Crystal record: GeSSe (Pmm2)

The starting structure is a calculated one from the Alexandria database (agm002129921).

Method
The geometry is from HSE06+D3 (VASP, 500 eV cutoff) under symmetry constraints. Single-point runs followed with r2SCAN+rVV10 (VASP) and MS1 (VASP). Values from r2SCAN+D3(BJ) (our DFT code) follow a separate relaxation.

Computing times, on virtual CPUs of a shared AMD EPYC server
Method | k-points | One run
HSE06+D3 (VASP) | 4×4×3 | not given
r2SCAN+D3(BJ) (our DFT code) | 10×10×6 | 42 s on 1 CPU
r2SCAN+rVV10 (VASP) | 10×10×6 | not given
MS1 (VASP) | 10×10×6 | not given
HISS (our DFT code) | 4×4×3 | 44 s on 1 CPU
One run is the wall time to compute the 3-atom cell from scratch, at fixed geometry with those k-points, plus any analysis of its bands, orbitals and charges, which differs between methods. Semilocal runs correct the energies, forces and stresses of HSE06+D3 (VASP) and HISS (our DFT code) for a coarse k-mesh, and a single run's time leaves them out.

The formation energy's elemental references include the S8 molecule. HSE06+D3 (VASP): In tests on layered crystals, this functional mostly had a layer's own lattice within 1%, but put the layers 2 to 3% too far apart. MS1 is a meta-GGA “made simple”, with one fitted parameter. MS1 typically makes a semiconductor's gap 0.6 eV too narrow. The HSE06+D3 k-mesh is coarse, which can put its gap about 0.05 eV off.

Structure
The crystal is orthorhombic (Pmm2). Its primitive cell in POSCAR format:
GeSSe
1.0
3.4734 -0.1652 -0.5038
0.1673 3.6216 -0.0345
0.8652 0.0168 5.9593
S Ge Se
1 1 1
Direct
0.5032 0.9998 0.232
0.0032 0.9998 0.0001
0.0032 0.4998 0.7494

Stability
At 0 K, rVV10 in our DFT code finds no imaginary vibration at the zone centre.

Properties
Property | Method and value
Band gap (eV) | HSE06+D3 gives 1.10, r2SCAN+D3(BJ) gives 0.31, r2SCAN+rVV10 gives 0.38, MS1 gives 0.54
Formation energy (eV/atom) | r2SCAN+D3(BJ) gives −0.341
Volume per atom (Å³) | HSE06+D3 gives 25.57, r2SCAN+D3(BJ) gives 24.33

In HSE06+D3 the valence edge is mainly Se p; the conduction edge is mainly Ge s and Se p. The hybrid HISS in our DFT code disagrees on the band gap, giving 1.48 eV. Local-orbital optB88-vdW in the program SIESTA disagrees on the band gap, giving 0.00 eV.